Zr4TiC5 (I4/mmm)

The starting structure is that of ZrC (Fm-3m), with 1/5 of the Zr replaced by Ti in one ordered arrangement.

Method
r2SCAN: meta-GGA DFT, gave the structure
PBEsol: plane-wave DFT, relaxed for itself
PET-OMat-S: machine-learned potential, relaxed for itself

Computing times, on virtual CPUs of a shared AMD EPYC server
Method | k-points | One run
r2SCAN | 9×9×9 | 72 s on 1 CPU
PBEsol | 9×9×9 | 50 s on 1 CPU
r2SCAN (second run) | 9×9×9 | 47 s on 1 CPU
HSE06 | 9×9×9 | 2.2 min on 12 CPUs
HISS | 9×9×9 | 2.2 min on 12 CPUs
PET-OMat-S | n/a | under 1 s on 1 CPU
One run is the wall time to compute the 10-atom cell from scratch, at fixed geometry with those k-points, plus any analysis of its bands, orbitals and charges, which differs between methods.

The formation energy's elemental references include diamond-cubic C. The density of states is a broadened average over interpolated bands, and can be 20% or more from the value at the Fermi level itself.

Structure
The crystal is tetragonal (I4/mmm). Its primitive cell in JSON:
{"lattice_angstrom": [[0.0, -3.2925, 0.0], [-3.2925, 0.0, 0.0], [1.6463, -1.6463, -11.5811]], "species": ["C", "C", "C", "C", "C", "Ti", "Zr", "Zr", "Zr", "Zr"], "fractional": [[0.6992, 0.3008, 0.6016], [0.3008, 0.6992, 0.3984], [0.9045, 0.0955, 0.191], [0.5, 0.5, 0.0], [0.0955, 0.9045, 0.809], [0.0, 0.0, 0.0], [0.5966, 0.4034, 0.8068], [0.1988, 0.8012, 0.6024], [0.8012, 0.1988, 0.3976], [0.4034, 0.5966, 0.1932]]}

Properties
Method | Formation energy (eV/atom) | Volume per atom (Å³) | Bulk modulus (GPa) | Density of states at E_F (states/eV per atom)
r2SCAN | −1.011 | 12.55 | n/a | 0.13
PBEsol | −0.884 | 12.22 | 239 | 0.15
PET-OMat-S | −0.863 | 12.56 | 216 | n/a

It has no band gap in r2SCAN, and the states at the Fermi level are mainly C p and Zr d. It has none in HSE06 or HISS either.

Stability
At 0 K, PBEsol finds no imaginary vibration at the zone centre.